Crystal record: Tl2ZrSe3 (P21/m)

The starting structure is a calculated one from the Materials Cloud three-dimensional crystals database, as copied in the data set Massive Atomic Diversity.

How was it computed?
Our DFT code relaxed the cell in HSE06, with our DFT code's soft PAW datasets, plane waves to 420 eV, Gaussian smearing of 0.02 eV. A copy was also relaxed with r2SCAN (our DFT code) and the machine-learned potential PET-OMAD-S.

Computing times, on virtual CPUs of a shared AMD EPYC server
Method | k-points | One run
HSE06 (our DFT code) | 4×7×3 | 68 s on 6 CPUs
HSE06 (VASP) | 2×4×2 | not given
r2SCAN (our DFT code) | 4×7×3 | 1.8 min on 1 CPU
mBEEF (VASP) | 4×7×3 | not given
r2SCAN+rVV10 (our DFT code) | 4×7×3 | 44 s on 2 CPUs
HSE03 (VASP) | 2×4×2 | not given
PET-OMAD-S | n/a | under 1 s on 1 CPU
One run is the wall time to compute the 12-atom cell from scratch, at fixed geometry with those k-points, plus any analysis of its bands, orbitals and charges, which differs between methods. Semilocal runs correct the energies, forces and stresses of HSE06 (VASP) for a coarse k-mesh, and a single run's time leaves them out.

Spin-orbit coupling is left out of the properties listed below, though the crystal holds Tl.

Where are the atoms?
data_Tl2ZrSe3
_symmetry_space_group_name_H-M 'P21/m'
_symmetry_Int_Tables_number 11
_cell_length_a 8.199
_cell_length_b 3.945
_cell_length_c 10.967
_cell_angle_alpha 90
_cell_angle_beta 96.88
_cell_angle_gamma 90
loop_
_atom_site_label
_atom_site_fract_x
_atom_site_fract_y
_atom_site_fract_z
Se1 0.8662 0.25 0.3034
Se2 0.4493 0.75 0.2816
Se3 0.6908 0.75 0.0149
Zr1 0.5892 0.25 0.1624
Tl1 0.0613 0.75 0.1574
Tl2 0.2586 0.25 0.5146

What does the calculation predict?
Property | HSE06 | r2SCAN | PET-OMAD-S
Band gap (eV) | 1.10 | 0.72 | n/a
Formation energy (eV/atom) | −1.026 | −1.067 | −0.873
Volume per atom (Å³) | 29.35 | 28.85 | 27.10
Bulk modulus (GPa) | n/a | n/a | 30
Harmonic-mean electron mass (m_e) | n/a | 0.815 | n/a
Harmonic-mean hole mass (m_e) | n/a | 0.33 | n/a

In HSE06 the gap is nearly direct; the valence edge is mainly Se p and Tl s. PBEsol in our DFT code disagrees on the band gap, giving 0.18 eV.

What is known of its stability?
At 0 K, PBEsol in our DFT code finds no imaginary vibration at the zone centre.